Cubic CsNa3Cl4 from first principles

CsNa3Cl4 was modelled from NaCl (Fm-3m) by replacing 25% of the Na by Cs in an ordered pattern.

Method
We optimised the atoms and lattice with plane-wave PBEsol in VASP, keeping the symmetry. We then ran the hybrid HSE06@PBE (GPAW) and r2SCAN+D3(BJ) (GPAW) on the result. For comparison we relaxed it with LDA (Quantum ESPRESSO).

Computing times, on virtual CPUs of a shared Intel Xeon server
Method | k-points | One run
PBEsol (VASP) | 5×5×5 | not given
LDA (Quantum ESPRESSO) | 5×5×5 | not given
r2SCAN+D3(BJ) (GPAW) | 5×5×5 | 80 s on 2 CPUs
HSE06@PBE (GPAW) | 3×3×3 | 63 s on 2 CPUs
One run is the wall time to compute the 8-atom cell from scratch, at fixed geometry with those k-points, plus any analysis of its bands, orbitals and charges, which differs between methods.

A machine-learned potential finds that this structure, once disturbed, distorts and gains at least 93 meV per atom.

Structure
data_CsNa3Cl4
_symmetry_space_group_name_H-M 'Pm-3m'
_symmetry_Int_Tables_number 221
_cell_length_a 6.17
_cell_length_b 6.17
_cell_length_c 6.17
_cell_angle_alpha 90
_cell_angle_beta 90
_cell_angle_gamma 90
loop_
_atom_site_label
_atom_site_fract_x
_atom_site_fract_y
_atom_site_fract_z
Cs1 0 0 0
Na1 0 0.5 0.5
Cl1 0.5 0.5 0.5
Cl2 0 0 0.5

Cs has 6 Cl at 3.08 Å; Na has 6 Cl at 3.08 Å.

Properties
Property | Method and value
Band gap (eV) | PBEsol gives 3.58, HSE06@PBE gives 4.89, r2SCAN+D3(BJ) gives 4.36, LDA gives 3.30
Formation energy (eV/atom) | PBEsol gives −1.722
Volume per atom (Å³) | PBEsol gives 29.36, LDA gives 27.50
Bulk modulus (GPa) | PBEsol gives 20, LDA gives 24
Harmonic-mean electron mass (m_e) | PBEsol gives 0.431, LDA gives 0.408
Mean electronic permittivity | PBEsol gives 2.52, LDA gives 2.64
Shear modulus (GPa) | PBEsol gives 10, LDA gives 11

In PBEsol the gap is direct in this ordered cell; the valence edge is mainly Cl p.

Stability
At 0 K, PBEsol finds it unstable, with imaginary vibration at the zone centre (down to 64i cm⁻¹).